Relaxed structures: CuSbAs2

In CuSbAs2, one Sb atom in 8 was replaced by Ge, Sn or Bi. All runs used one cell of 32 atoms, in which the atoms and the lattice relaxed.

Ge substituting for Sb in CuSbAs2 (I-42d), 1 in 8, relaxed in r2SCAN (VASP):
{"group": "I-4", "cell": {"a": 8.1, "c": 23.186}, "sites": [["As", "8g", 0.0208, 0.2432, 0.6923], ["As", "8g", 0.0218, 0.7294, 0.436], ["As", "8g", 0.023, 0.7262, 0.9374], ["As", "8g", 0.0235, 0.2261, 0.1875], ["Cu", "4e", 0, 0, 0.2511], ["Cu", "4f", 0, 0.5, 0.0014], ["Cu", "8g", 0.2447, 0.2506, 0.6266], ["Ge", "2d", 0, 0.5, 0.75], ["Sb", "2a", 0, 0, 0], ["Sb", "2b", 0, 0, 0.5], ["Sb", "2c", 0, 0.5, 0.25], ["Sb", "8g", 0.2461, 0.7478, 0.6268]]}

Ge substituting for Sb in CuSbAs2 (I-42d), 1 in 8, relaxed in PBEsol (VASP):
{"group": "I-4", "cell": {"a": 8.063, "c": 23.149}, "sites": [["As", "8g", 0.0219, 0.242, 0.6923], ["As", "8g", 0.0237, 0.7277, 0.436], ["As", "8g", 0.0245, 0.7246, 0.9374], ["As", "8g", 0.0256, 0.2241, 0.1876], ["Cu", "4e", 0, 0, 0.2515], ["Cu", "4f", 0, 0.5, 0.0014], ["Cu", "8g", 0.2441, 0.2505, 0.6265], ["Ge", "2d", 0, 0.5, 0.75], ["Sb", "2a", 0, 0, 0], ["Sb", "2b", 0, 0, 0.5], ["Sb", "2c", 0, 0.5, 0.25], ["Sb", "8g", 0.2468, 0.748, 0.6267]]}

Sn substituting for Sb in CuSbAs2 (I-42d), 1 in 8, relaxed in r2SCAN (VASP):
{"group": "I-4", "cell": {"a": 8.136, "c": 23.316}, "sites": [["As", "8g", 0.0208, 0.726, 0.4382], ["As", "8g", 0.0212, 0.23, 0.6879], ["As", "8g", 0.023, 0.7286, 0.9366], ["As", "8g", 0.0231, 0.2273, 0.1876], ["Cu", "4e", 0, 0, 0.2502], ["Cu", "4f", 0, 0.5, 0.5014], ["Cu", "8g", 0.2468, 0.7505, 0.375], ["Sb", "2a", 0, 0, 0], ["Sb", "2b", 0, 0, 0.5], ["Sb", "2c", 0, 0.5, 0.25], ["Sb", "8g", 0.2486, 0.7507, 0.6257], ["Sn", "2d", 0, 0.5, 0.75]]}

Sn substituting for Sb in CuSbAs2 (I-42d), 1 in 8, relaxed in PBEsol (VASP):
{"group": "I-4", "cell": {"a": 8.095, "c": 23.284}, "sites": [["As", "8g", 0.0222, 0.7241, 0.4383], ["As", "8g", 0.023, 0.2285, 0.688], ["As", "8g", 0.0248, 0.7272, 0.9364], ["As", "8g", 0.0249, 0.2256, 0.1876], ["Cu", "4e", 0, 0, 0.2503], ["Cu", "4f", 0, 0.5, 0.5017], ["Cu", "8g", 0.246, 0.7506, 0.375], ["Sb", "2a", 0, 0, 0], ["Sb", "2b", 0, 0, 0.5], ["Sb", "2c", 0, 0.5, 0.25], ["Sb", "8g", 0.2489, 0.7507, 0.6257], ["Sn", "2d", 0, 0.5, 0.75]]}

Bi substituting for Sb in CuSbAs2 (I-42d), 1 in 8, relaxed in r2SCAN (VASP):
{"group": "I-4", "cell": {"a": 8.168, "c": 23.376}, "sites": [["As", "8g", 0.0213, 0.7252, 0.439], ["As", "8g", 0.022, 0.7293, 0.9367], ["As", "8g", 0.0222, 0.2289, 0.1874], ["As", "8g", 0.0224, 0.2185, 0.6851], ["Bi", "2d", 0, 0.5, 0.75], ["Cu", "4e", 0, 0, 0.2494], ["Cu", "4f", 0, 0.5, 0.5021], ["Cu", "8g", 0.2471, 0.7486, 0.3759], ["Sb", "2a", 0, 0, 0], ["Sb", "2b", 0, 0, 0.5], ["Sb", "2c", 0, 0.5, 0.25], ["Sb", "8g", 0.2475, 0.2504, 0.3754]]}

Bi substituting for Sb in CuSbAs2 (I-42d), 1 in 8, relaxed in PBEsol (VASP):
{"group": "I-4", "cell": {"a": 8.12, "c": 23.376}, "sites": [["As", "8g", 0.0225, 0.723, 0.4392], ["As", "8g", 0.024, 0.2278, 0.1872], ["As", "8g", 0.0243, 0.2159, 0.6853], ["As", "8g", 0.0243, 0.7277, 0.9365], ["Bi", "2d", 0, 0.5, 0.75], ["Cu", "4e", 0, 0, 0.2487], ["Cu", "4f", 0, 0.5, 0.5024], ["Cu", "8g", 0.246, 0.7485, 0.3759], ["Sb", "2a", 0, 0, 0], ["Sb", "2b", 0, 0, 0.5], ["Sb", "2c", 0, 0.5, 0.25], ["Sb", "8g", 0.2476, 0.25, 0.3753]]}
